Relaxed structures: TiSiC2

Films of TiSiC2 with (11-20) faces were cut to different thicknesses. Each has the bulk's composition, and bare surfaces. Indices refer to the conventional cell of the ordered crystal (P3m1). The in-plane lattice was held at the bulk's, and all atoms relaxed.

The (11-20) surface of TiSiC2 (P3m1), 4.8 Å film, relaxed in PBE (VASP):
24
Lattice="10.5973 0 0 0 5.5635 0 0 0 16.212" pbc="T T F"
Ti 3.074 0.959 6.396
Ti 6.019 4.495 6.447
C 5.016 0.612 6.51
C 0.056 1.07 6.51
C 2.56 2.922 6.472
C 7.951 4.852 6.656
Si 8.858 0.847 6.79
Si 0.807 2.714 6.795
Si 0.627 0.109 8.106
C 2.477 0.115 8.106
Ti 5.94 1.518 8.106
C 8.116 1.973 8.106
C 5.459 3.493 8.106
Ti 3.384 3.816 8.106
Si 8.609 3.809 8.106
C 10.562 3.857 8.106
Si 8.858 0.847 9.422
Si 0.807 2.714 9.417
C 7.951 4.852 9.556
C 5.016 0.612 9.702
C 0.056 1.07 9.702
C 2.56 2.922 9.74
Ti 3.074 0.959 9.816
Ti 6.019 4.495 9.765

The (11-20) surface of TiSiC2 (P3m1), 6.4 Å film, relaxed in PBE (VASP):
32
Lattice="10.5973 0 0 0 5.5635 0 0 0 17.8181" pbc="T T F"
C 5.05 0.703 6.445
Ti 3.087 0.931 6.401
C 2.522 2.861 6.435
Ti 5.995 4.566 6.434
C 0.051 1.019 6.6
C 7.911 4.889 6.775
Si 8.861 0.847 6.88
Si 0.796 2.661 6.878
Ti 5.986 1.64 8.005
Ti 3.316 3.743 8.035
Si 0.662 0.033 8.079
C 2.518 0.061 8.101
C 8.1 1.984 8.083
C 5.369 3.561 8.054
Si 8.633 3.793 8.111
C 10.578 3.798 8.102
Si 8.633 1.012 9.707
C 10.578 1.017 9.716
Si 0.662 2.815 9.739
C 2.518 2.842 9.717
C 8.1 4.766 9.735
C 5.369 0.779 9.764
Ti 3.316 0.961 9.783
Ti 5.986 4.421 9.813
Si 8.861 3.629 10.938
Si 0.796 5.442 10.94
C 7.911 2.107 11.043
C 0.051 3.801 11.218
C 2.522 0.079 11.383
Ti 5.995 1.784 11.384
C 5.05 3.484 11.373
Ti 3.087 3.713 11.417

The (11-20) surface of TiSiC2 (P3m1), 8.0 Å film, relaxed in PBE (VASP):
40
Lattice="10.5973 0 0 0 5.5635 0 0 0 19.4241" pbc="T T F"
C 5.055 0.729 6.398
Ti 3.085 0.926 6.352
C 2.503 2.843 6.417
Ti 5.997 4.583 6.393
C 0.025 1.007 6.607
C 7.905 4.87 6.786
Si 8.848 0.833 6.915
Si 0.786 2.635 6.881
C 2.516 0.045 8.048
Ti 5.963 1.674 7.969
C 5.368 3.593 8.017
Ti 3.308 3.734 8.019
Si 0.655 0.036 8.119
C 8.093 1.97 8.146
Si 8.641 3.782 8.143
C 10.586 3.787 8.126
C 5.295 0.833 9.712
C 0.042 0.963 9.712
Ti 3.249 0.952 9.712
Si 8.683 0.974 9.712
Si 0.653 2.816 9.712
C 2.526 2.861 9.712
Ti 6.041 4.524 9.712
C 8.138 4.702 9.712
Si 0.655 0.036 11.306
C 8.093 1.97 11.278
Si 8.641 3.782 11.281
C 10.586 3.787 11.298
C 2.516 0.045 11.376
C 5.368 3.593 11.407
Ti 3.308 3.734 11.405
Ti 5.963 1.674 11.455
Si 8.848 0.833 12.509
Si 0.786 2.635 12.543
C 7.905 4.87 12.638
C 0.025 1.007 12.817
C 5.055 0.729 13.026
C 2.503 2.843 13.007
Ti 5.997 4.583 13.031
Ti 3.085 0.926 13.072
